Relaxed structures: NaPdPSe4

Biaxial strain was applied to NaPdPSe4 in the (100) plane. Positive strain is tensile. Indices refer to the conventional cell of the ordered crystal (I4/mcm). The atoms and the rest of the lattice relaxed, so that the only stress is the imposed one.

NaPdPSe4 (I4/mcm), -0.5% biaxial strain in the (100) plane, relaxed in PBEsol (GPAW):
{"group": "Ibam", "cell": {"a": 7.42, "b": 7.494, "c": 12.929}, "sites": [["Na", "4a", 0, 0, 0.25], ["P", "4b", 0, 0.5, 0.25], ["Pd", "4d", 0, 0.5, 0], ["Se", "16k", 0.1597, 0.3416, 0.137]]}

NaPdPSe4 (I4/mcm), -1% biaxial strain in the (100) plane, relaxed in PBEsol (GPAW):
{"group": "Ibam", "cell": {"a": 7.383, "b": 7.532, "c": 12.864}, "sites": [["Na", "4a", 0, 0, 0.25], ["P", "4b", 0, 0.5, 0.25], ["Pd", "4d", 0, 0.5, 0], ["Se", "16k", 0.1609, 0.3418, 0.137]]}

NaPdPSe4 (I4/mcm), -1.5% biaxial strain in the (100) plane, relaxed in PBEsol (GPAW):
{"group": "Ibam", "cell": {"a": 7.346, "b": 7.571, "c": 12.799}, "sites": [["Na", "4a", 0, 0, 0.25], ["P", "4b", 0, 0.5, 0.25], ["Pd", "4d", 0, 0.5, 0], ["Se", "16k", 0.162, 0.3419, 0.1371]]}

NaPdPSe4 (I4/mcm), -1.5% biaxial strain in the (100) plane, other dimensions held, relaxed in PBEsol (GPAW):
{"group": "Ibam", "cell": {"a": 7.346, "b": 7.458, "c": 12.799}, "sites": [["Na", "4a", 0, 0, 0.25], ["P", "4b", 0, 0.5, 0.25], ["Pd", "4d", 0, 0.5, 0], ["Se", "16k", 0.1621, 0.3398, 0.1369]]}
